Relaxed structures: Pt6Pd6S23Cl

A second Cl atom was put on S sites at different distances from the first, in Cl-doped PtPdS4. All runs used one cell of 36 atoms, in which the atoms and the lattice relaxed.

Pt6Pd6S23Cl (Cm), spin-polarized, relaxed in r2SCAN+D3(BJ):
{"group": "Cm", "cell": {"a": 14.938, "b": 10.553, "c": 11.182, "beta": 126.74}, "sites": [["Cl", "2a", 0.431, 0.5, 0.2956], ["Pd", "2a", 0.0002, 0, 0.9998], ["Pd", "2a", 0.0004, 0.5, 0.5015], ["Pd", "4b", 0.0008, 0.1693, 0.5032], ["Pd", "4b", 0.4999, 0.1666, 0.0008], ["Pt", "2a", 0.2481, 0.5, 0.2462], ["Pt", "2a", 0.2495, 0, 0.7517], ["Pt", "4b", 0.2499, 0.3336, 0.7515], ["Pt", "4b", 0.2504, 0.1666, 0.2494], ["S", "2a", 0.0629, 0, 0.6778], ["S", "2a", 0.0694, 0.5, 0.1819], ["S", "2a", 0.1868, 0.5, 0.5739], ["S", "2a", 0.187, 0, 0.0721], ["S", "2a", 0.3133, 0.5, 0.9275], ["S", "2a", 0.3135, 0, 0.4269], ["S", "2a", 0.4349, 0, 0.8222], ["S", "4b", 0.0652, 0.1664, 0.1782], ["S", "4b", 0.0655, 0.3367, 0.6821], ["S", "4b", 0.1855, 0.3324, 0.0707], ["S", "4b", 0.1858, 0.1666, 0.5746], ["S", "4b", 0.3128, 0.3342, 0.4256], ["S", "4b", 0.3139, 0.1666, 0.9294], ["S", "4b", 0.4348, 0.3323, 0.8222], ["S", "4b", 0.4369, 0.1653, 0.3238]]}

Pt6Pd6S23Cl (Cm), spin-polarized, relaxed in rVV10:
{"group": "Cm", "cell": {"a": 15.053, "b": 10.758, "c": 11.158, "beta": 125.89}, "sites": [["Cl", "2a", 0.4318, 0.5, 0.2941], ["Pd", "2a", 0.0003, 0, 0.9997], ["Pd", "2a", 0.0005, 0.5, 0.5021], ["Pd", "4b", 0.0009, 0.1694, 0.5032], ["Pd", "4b", 0.4999, 0.1666, 0.0007], ["Pt", "2a", 0.2477, 0.5, 0.2461], ["Pt", "2a", 0.2494, 0, 0.7515], ["Pt", "4b", 0.2499, 0.3336, 0.7513], ["Pt", "4b", 0.2504, 0.1666, 0.2496], ["S", "2a", 0.0625, 0, 0.6795], ["S", "2a", 0.0688, 0.5, 0.1838], ["S", "2a", 0.1872, 0.5, 0.5718], ["S", "2a", 0.1877, 0, 0.0704], ["S", "2a", 0.3128, 0.5, 0.929], ["S", "2a", 0.3129, 0, 0.429], ["S", "2a", 0.4352, 0, 0.8201], ["S", "4b", 0.0651, 0.1665, 0.1801], ["S", "4b", 0.0653, 0.3361, 0.6843], ["S", "4b", 0.186, 0.3324, 0.0689], ["S", "4b", 0.1862, 0.1665, 0.5725], ["S", "4b", 0.3123, 0.3343, 0.4275], ["S", "4b", 0.3135, 0.1666, 0.9312], ["S", "4b", 0.435, 0.3324, 0.82], ["S", "4b", 0.4372, 0.1651, 0.3222]]}

Pt3Pd3S11Cl (Cm), close pair, relaxed in r2SCAN+D3(BJ):
{"group": "Cm", "cell": {"a": 14.963, "b": 10.544, "c": 11.199, "beta": 126.77}, "sites": [["Cl", "2a", 0.294, 0.5, 0.9289], ["Cl", "2a", 0.4329, 0.5, 0.2959], ["Pd", "2a", 0.0043, 0, 0.0011], ["Pd", "2a", 0.4998, 0, 0.501], ["Pd", "4b", 0.0022, 0.1691, 0.5017], ["Pd", "4b", 0.4997, 0.1671, 0.0015], ["Pt", "2a", 0.2482, 0.5, 0.2448], ["Pt", "2a", 0.2503, 0, 0.7507], ["Pt", "4b", 0.2471, 0.3315, 0.7501], ["Pt", "4b", 0.2516, 0.1664, 0.2493], ["S", "2a", 0.0637, 0, 0.6771], ["S", "2a", 0.0703, 0.5, 0.1828], ["S", "2a", 0.1856, 0.5, 0.5735], ["S", "2a", 0.196, 0, 0.0755], ["S", "2a", 0.3136, 0, 0.4267], ["S", "2a", 0.436, 0, 0.8235], ["S", "4b", 0.0627, 0.3349, 0.6797], ["S", "4b", 0.0672, 0.1651, 0.179], ["S", "4b", 0.1846, 0.3312, 0.0701], ["S", "4b", 0.1902, 0.1702, 0.5787], ["S", "4b", 0.3131, 0.1657, 0.9291], ["S", "4b", 0.3142, 0.3349, 0.4247], ["S", "4b", 0.4323, 0.3333, 0.8224], ["S", "4b", 0.4378, 0.165, 0.323]]}

Pt3Pd3S11Cl (Cm), close pair, relaxed in rVV10:
{"group": "Cm", "cell": {"a": 15.052, "b": 10.752, "c": 11.179, "beta": 125.82}, "sites": [["Cl", "2a", 0.2938, 0.5, 0.9307], ["Cl", "2a", 0.4338, 0.5, 0.2946], ["Pd", "2a", 0.0001, 0.5, 0.5016], ["Pd", "2a", 0.0043, 0, 0.0009], ["Pd", "4b", 0.0021, 0.1691, 0.5018], ["Pd", "4b", 0.4996, 0.1671, 0.0016], ["Pt", "2a", 0.2477, 0.5, 0.2449], ["Pt", "2a", 0.2502, 0, 0.7503], ["Pt", "4b", 0.2471, 0.3311, 0.7495], ["Pt", "4b", 0.2518, 0.1663, 0.2496], ["S", "2a", 0.063, 0, 0.6782], ["S", "2a", 0.0691, 0.5, 0.1844], ["S", "2a", 0.1863, 0.5, 0.5715], ["S", "2a", 0.1965, 0, 0.0741], ["S", "2a", 0.313, 0, 0.4287], ["S", "2a", 0.4367, 0, 0.8219], ["S", "4b", 0.0625, 0.3348, 0.6816], ["S", "4b", 0.0666, 0.1648, 0.1805], ["S", "4b", 0.1853, 0.3312, 0.069], ["S", "4b", 0.1907, 0.1698, 0.5764], ["S", "4b", 0.3122, 0.1656, 0.9302], ["S", "4b", 0.3134, 0.3348, 0.4263], ["S", "4b", 0.4331, 0.3333, 0.8207], ["S", "4b", 0.4385, 0.165, 0.3218]]}

Pt3Pd3S11Cl (C2/m), middle pair, relaxed in r2SCAN+D3(BJ):
{"group": "C2/m", "cell": {"a": 14.881, "b": 10.562, "c": 11.168, "beta": 126.46}, "sites": [["Cl", "4i", 0.1722, 0.5, 0.038], ["Pd", "4i", 0.2496, 0.5, 0.7474], ["Pd", "8j", 0.2487, 0.1698, 0.746], ["Pt", "2b", 0, 0.5, 0], ["Pt", "2c", 0, 0, 0.5], ["Pt", "4g", 0, 0.1665, 0], ["Pt", "4h", 0, 0.3339, 0.5], ["S", "4i", 0.0618, 0.5, 0.6755], ["S", "4i", 0.0619, 0, 0.1772], ["S", "4i", 0.1871, 0, 0.5728], ["S", "8j", 0.0635, 0.333, 0.1776], ["S", "8j", 0.0639, 0.1664, 0.677], ["S", "8j", 0.1837, 0.3362, 0.5671], ["S", "8j", 0.1868, 0.1652, 0.0751]]}

Pt3Pd3S11Cl (started in C2/m), middle pair, relaxed in rVV10:
{"group": "Cm", "cell": {"a": 14.982, "b": 10.768, "c": 11.153, "beta": 125.55}, "sites": [["Cl", "2a", 0.0772, 0.5, 0.2145], ["Cl", "2a", 0.4228, 0.5, 0.2854], ["Pd", "2a", 0.0003, 0.5, 0.5032], ["Pd", "2a", 0.4997, 0.5, 0.9968], ["Pd", "4b", 0.0013, 0.1699, 0.5045], ["Pd", "4b", 0.4987, 0.1699, 0.9956], ["Pt", "2a", 0.25, 0, 0.75], ["Pt", "2a", 0.25, 0.5, 0.25], ["Pt", "4b", 0.25, 0.1665, 0.25], ["Pt", "4b", 0.25, 0.334, 0.75], ["S", "2a", 0.0622, 0, 0.6789], ["S", "2a", 0.1886, 0.5, 0.5729], ["S", "2a", 0.189, 0, 0.0711], ["S", "2a", 0.311, 0, 0.4289], ["S", "2a", 0.3114, 0.5, 0.9271], ["S", "2a", 0.4378, 0, 0.8211], ["S", "4b", 0.0626, 0.1652, 0.176], ["S", "4b", 0.0662, 0.3363, 0.6855], ["S", "4b", 0.1865, 0.1662, 0.5713], ["S", "4b", 0.187, 0.333, 0.0707], ["S", "4b", 0.313, 0.333, 0.4293], ["S", "4b", 0.3135, 0.1663, 0.9287], ["S", "4b", 0.4339, 0.3363, 0.8145], ["S", "4b", 0.4374, 0.1652, 0.324]]}

Pt3Pd3S11Cl (P1), far pair, relaxed in r2SCAN+D3(BJ):
36
Lattice="-4.5841 5.2785 -5.8838 4.5838 5.2816 5.8869 6.5891 -5.282 -6.1285" pbc="T T T"
S 2.898 -0.017 -9.776
Pt 1.498 1.741 -8.982
S 2.475 1.676 -6.9
Pd 1.034 -0.007 -6.012
Pd 1.065 3.478 -6.022
Cl 4.958 -3.589 -5.262
S 5.226 0.006 -5.347
S 5.202 3.488 -5.327
S -0.356 1.753 -5.231
Cl -0.64 5.37 -5.125
S 7.494 -1.783 -3.906
S 7.508 1.748 -3.91
S 1.921 0.013 -3.792
S 1.905 3.544 -3.783
S 1.896 7.052 -3.766
Pt 6.099 -0.011 -3.126
Pt 6.089 3.505 -3.123
Pt 0.51 1.77 -3.007
Pt 0.492 5.297 -2.973
S 4.707 -1.769 -2.321
S 4.688 1.742 -2.344
S 4.682 5.257 -2.324
S -0.885 3.525 -2.202
S -0.904 7.065 -2.2
S 6.978 0.007 -0.913
S 6.989 3.494 -0.925
S 1.456 5.335 -0.882
S 1.391 1.752 -0.796
S 1.406 8.825 -0.802
Pd 5.586 1.784 -0.129
Pd 0.051 3.555 -0.015
Pd 0.033 7.044 -0.003
Pd 0.001 10.535 -0.008
S 4.196 3.552 0.683
Pt 5.089 3.536 2.884
S 3.684 5.296 3.659

Pt3Pd3S11Cl (P1), far pair, relaxed in rVV10:
36
Lattice="-4.5551 5.3816 -5.9862 4.5561 5.3837 5.9873 6.589 -5.3827 -6.2654" pbc="T T T"
S 2.939 -0.015 -9.972
Pt 1.519 1.775 -9.156
S 2.511 1.722 -7.034
Pd 1.053 -0.006 -6.132
Pd 1.076 3.548 -6.142
S 5.207 0.008 -5.469
Cl 4.926 -3.664 -5.374
S 5.18 3.555 -5.446
S -0.364 1.786 -5.332
Cl -0.65 5.467 -5.229
S 7.509 -1.818 -4.001
S 7.527 1.781 -4.005
S 1.954 0.014 -3.867
S 1.936 3.613 -3.862
S 1.923 7.19 -3.845
Pt 6.091 -0.011 -3.205
Pt 6.082 3.574 -3.203
Pt 0.518 1.806 -3.067
Pt 0.502 5.4 -3.029
S 4.675 -1.801 -2.38
S 4.658 1.776 -2.408
S 4.651 5.359 -2.385
S -0.899 3.594 -2.242
S -0.921 7.202 -2.244
S 6.983 0.005 -0.95
S 7.003 3.565 -0.968
S 1.489 5.444 -0.905
S 1.411 1.789 -0.813
S 1.432 8.994 -0.827
Pd 5.573 1.822 -0.15
Pd 0.055 3.626 -0.016
Pd 0.037 7.182 -0.005
Pd 0.002 10.738 -0.011
S 4.162 3.624 0.681
Pt 5.067 3.604 2.924
S 3.641 5.401 3.717
